Relaxed structures: In2Al3As4Sb

In In2Al3As4Sb, every As atom was replaced by N or P. Each began in the structure of In2Al3As4Sb, and the atoms and the lattice relaxed within its symmetry.

In2Al3As4Sb (Imm2), relaxed in r2SCAN (VASP):
{"group": "Imm2", "cell": {"a": 4.203, "b": 21.006, "c": 5.952}, "sites": [["Al", "2b", 0, 0.5, 0.9673], ["Al", "4d", 0, 0.1015, 0.0065], ["As", "4d", 0, 0.1973, 0.774], ["As", "4d", 0, 0.403, 0.733], ["In", "4d", 0, 0.3041, 0.0095], ["Sb", "2a", 0, 0, 0.7368]]}

In2Al3As4Sb (Imm2), relaxed in WC (GPAW):
{"group": "Imm2", "cell": {"a": 4.197, "b": 20.95, "c": 5.933}, "sites": [["Al", "2b", 0, 0.5, 0.031], ["Al", "4d", 0, 0.1015, 0.9937], ["As", "4d", 0, 0.1977, 0.2274], ["As", "4d", 0, 0.4028, 0.2664], ["In", "4d", 0, 0.304, 0.9907], ["Sb", "2a", 0, 0, 0.2626]]}

In2Al3As4Sb (Imm2), relaxed in MS1 (VASP):
{"group": "Imm2", "cell": {"a": 4.217, "b": 21.076, "c": 5.979}, "sites": [["Al", "2b", 0, 0.5, 0.032], ["Al", "4d", 0, 0.1017, 0.9938], ["As", "4d", 0, 0.1976, 0.2267], ["As", "4d", 0, 0.4029, 0.2665], ["In", "4d", 0, 0.3041, 0.9905], ["Sb", "2a", 0, 0, 0.2629]]}

In2Al3As4Sb (Imm2), relaxed in optB88-vdW (SIESTA):
{"group": "Imm2", "cell": {"a": 4.266, "b": 21.327, "c": 6.04}, "sites": [["Al", "2b", 0, 0.5, 0.0307], ["Al", "4d", 0, 0.1011, 0.9939], ["As", "4d", 0, 0.1972, 0.2261], ["As", "4d", 0, 0.4032, 0.2669], ["In", "4d", 0, 0.3041, 0.9911], ["Sb", "2a", 0, 0, 0.2633]]}

In2Al3N4Sb (Imm2), relaxed in PBEsol (VASP):
{"group": "Imm2", "cell": {"a": 3.284, "b": 17.739, "c": 5.13}, "sites": [["Al", "2b", 0, 0.5, 0.1974], ["Al", "4d", 0, 0.121, 0.961], ["In", "4d", 0, 0.3055, 0.9638], ["N", "4d", 0, 0.2014, 0.1941], ["N", "4d", 0, 0.3921, 0.2738], ["Sb", "2a", 0, 0, 0.2673]]}

In2Al3N4Sb (Imm2), relaxed in MS1 (VASP):
{"group": "Imm2", "cell": {"a": 3.288, "b": 17.81, "c": 5.156}, "sites": [["Al", "2b", 0, 0.5, 0.1982], ["Al", "4d", 0, 0.1202, 0.9617], ["In", "4d", 0, 0.3055, 0.9631], ["N", "4d", 0, 0.2009, 0.1909], ["N", "4d", 0, 0.3925, 0.2758], ["Sb", "2a", 0, 0, 0.2689]]}

In2Al3N4Sb (Imm2), relaxed in optB88-vdW (SIESTA):
{"group": "Imm2", "cell": {"a": 3.378, "b": 17.889, "c": 5.217}, "sites": [["Al", "2b", 0, 0.5, 0.168], ["Al", "4d", 0, 0.1197, 0.9651], ["In", "4d", 0, 0.3061, 0.9646], ["N", "4d", 0, 0.201, 0.1946], ["N", "4d", 0, 0.3959, 0.2821], ["Sb", "2a", 0, 0, 0.2692]]}

In2Al3P4Sb (Imm2), relaxed in PBEsol (VASP):
{"group": "Imm2", "cell": {"a": 4.077, "b": 20.352, "c": 5.772}, "sites": [["Al", "2b", 0, 0.5, 0.0474], ["Al", "4d", 0, 0.1046, 0.9898], ["In", "4d", 0, 0.3044, 0.9864], ["P", "4d", 0, 0.1989, 0.2254], ["P", "4d", 0, 0.4013, 0.268], ["Sb", "2a", 0, 0, 0.2632]]}

In2Al3P4Sb (Imm2), relaxed in WC (GPAW):
{"group": "Imm2", "cell": {"a": 4.074, "b": 20.336, "c": 5.768}, "sites": [["Al", "2b", 0, 0.5, 0.0462], ["Al", "4d", 0, 0.1045, 0.9901], ["In", "4d", 0, 0.3043, 0.9867], ["P", "4d", 0, 0.1988, 0.2257], ["P", "4d", 0, 0.4013, 0.2678], ["Sb", "2a", 0, 0, 0.2631]]}

In2Al3P4Sb (Imm2), relaxed in MS1 (VASP):
{"group": "Imm2", "cell": {"a": 4.096, "b": 20.486, "c": 5.81}, "sites": [["Al", "2b", 0, 0.5, 0.0468], ["Al", "4d", 0, 0.1044, 0.9901], ["In", "4d", 0, 0.3045, 0.9872], ["P", "4d", 0, 0.1984, 0.2243], ["P", "4d", 0, 0.4018, 0.2682], ["Sb", "2a", 0, 0, 0.2637]]}

In2Al3P4Sb (Imm2), relaxed in optB88-vdW (SIESTA):
{"group": "Imm2", "cell": {"a": 4.14, "b": 20.688, "c": 5.87}, "sites": [["Al", "2b", 0, 0.5, 0.0452], ["Al", "4d", 0, 0.104, 0.9905], ["In", "4d", 0, 0.3045, 0.9872], ["P", "4d", 0, 0.1983, 0.224], ["P", "4d", 0, 0.402, 0.2688], ["Sb", "2a", 0, 0, 0.264]]}

In2Al3P4Sb (Imm2), held on the lattice of In2Al3As4Sb, relaxed in r2SCAN (VASP):
{"group": "Imm2", "cell": {"a": 4.203, "b": 21.007, "c": 5.952}, "sites": [["Al", "2b", 0, 0.5, 0.0465], ["Al", "4d", 0, 0.1043, 0.9911], ["In", "4d", 0, 0.3039, 0.9862], ["P", "4d", 0, 0.198, 0.2245], ["P", "4d", 0, 0.4017, 0.2674], ["Sb", "2a", 0, 0, 0.2652]]}

In2Al3P4Sb (Imm2), held on the lattice of In2Al3As4Sb, relaxed in PBEsol (VASP):
{"group": "Imm2", "cell": {"a": 4.201, "b": 20.97, "c": 5.939}, "sites": [["Al", "2b", 0, 0.5, 0.0464], ["Al", "4d", 0, 0.1045, 0.9907], ["In", "4d", 0, 0.3038, 0.9862], ["P", "4d", 0, 0.1984, 0.2258], ["P", "4d", 0, 0.4013, 0.2669], ["Sb", "2a", 0, 0, 0.2644]]}

In2Al3P4Sb (Imm2), held on the lattice of In2Al3As4Sb, relaxed in MS1 (VASP):
{"group": "Imm2", "cell": {"a": 4.217, "b": 21.077, "c": 5.978}, "sites": [["Al", "2b", 0, 0.5, 0.0467], ["Al", "4d", 0, 0.1042, 0.9914], ["In", "4d", 0, 0.3041, 0.9859], ["P", "4d", 0, 0.198, 0.2241], ["P", "4d", 0, 0.4018, 0.2675], ["Sb", "2a", 0, 0, 0.2657]]}

In2Al3P4Sb (Imm2), held on the lattice of In2Al3As4Sb, relaxed in optB88-vdW (SIESTA):
{"group": "Imm2", "cell": {"a": 4.267, "b": 21.328, "c": 6.04}, "sites": [["Al", "2b", 0, 0.5, 0.9553], ["Al", "4d", 0, 0.1039, 0.0086], ["In", "4d", 0, 0.3041, 0.0133], ["P", "4d", 0, 0.1978, 0.7761], ["P", "4d", 0, 0.4021, 0.732], ["Sb", "2a", 0, 0, 0.7347]]}
